Relaxed structures: As2O3

In As2O3, every As atom was replaced by P, Sb or Bi. Each began in the structure of As2O3, and the atoms and the lattice relaxed within its symmetry.

As2O3 (Fd-3m), relaxed in r2SCAN+D3(BJ) (VASP):
{"group": "Fd-3m", "origin": 2, "cell": {"a": 10.91}, "sites": [["As", "32e", 0.0196, 0.0196, 0.7304], ["O", "48f", 0.0523, 0.375, 0.875]]}

As2O3 (Fd-3m), relaxed in rev-vdW-DF2 (VASP):
{"group": "Fd-3m", "origin": 2, "cell": {"a": 10.93}, "sites": [["As", "32e", 0.0183, 0.0183, 0.7317], ["O", "48f", 0.0554, 0.375, 0.875]]}

As2O3 (Fd-3m), relaxed in LDA (GPAW):
{"group": "Fd-3m", "origin": 2, "cell": {"a": 10.568}, "sites": [["As", "32e", 0.0155, 0.0155, 0.7345], ["O", "48f", 0.0592, 0.375, 0.875]]}

P2O3 (Fd-3m), relaxed in r2SCAN+D3(BJ) (VASP):
{"group": "Fd-3m", "origin": 2, "cell": {"a": 10.959}, "sites": [["O", "48f", 0.0372, 0.375, 0.875], ["P", "32e", 0.0295, 0.0295, 0.7205]]}

P2O3 (Fd-3m), relaxed in rev-vdW-DF2 (VASP):
{"group": "Fd-3m", "origin": 2, "cell": {"a": 10.992}, "sites": [["O", "48f", 0.0387, 0.375, 0.875], ["P", "32e", 0.0287, 0.0287, 0.7213]]}

Sb2O3 (Fd-3m), relaxed in r2SCAN+D3(BJ) (VASP):
{"group": "Fd-3m", "origin": 2, "cell": {"a": 11.058}, "sites": [["O", "48f", 0.0631, 0.375, 0.875], ["Sb", "32e", 0.0084, 0.0084, 0.7416]]}

Sb2O3 (Fd-3m), relaxed in rev-vdW-DF2 (VASP):
{"group": "Fd-3m", "origin": 2, "cell": {"a": 11.1}, "sites": [["O", "48f", 0.066, 0.375, 0.875], ["Sb", "32e", 0.0076, 0.0076, 0.7424]]}

Bi2O3 (Fd-3m), relaxed in r2SCAN+D3(BJ) (VASP):
{"group": "Fd-3m", "origin": 2, "cell": {"a": 11.185}, "sites": [["Bi", "32e", 0.003, 0.003, 0.747], ["O", "48f", 0.0748, 0.375, 0.875]]}

Bi2O3 (Fd-3m), relaxed in rev-vdW-DF2 (VASP):
{"group": "Fd-3m", "origin": 2, "cell": {"a": 11.251}, "sites": [["Bi", "32e", 0.0028, 0.0028, 0.7472], ["O", "48f", 0.0772, 0.375, 0.875]]}

Bi2O3 (Fd-3m), relaxed in LDA (GPAW):
{"group": "Fd-3m", "origin": 2, "cell": {"a": 10.993}, "sites": [["Bi", "32e", 0.0016, 0.0016, 0.7484], ["O", "48f", 0.0769, 0.375, 0.875]]}
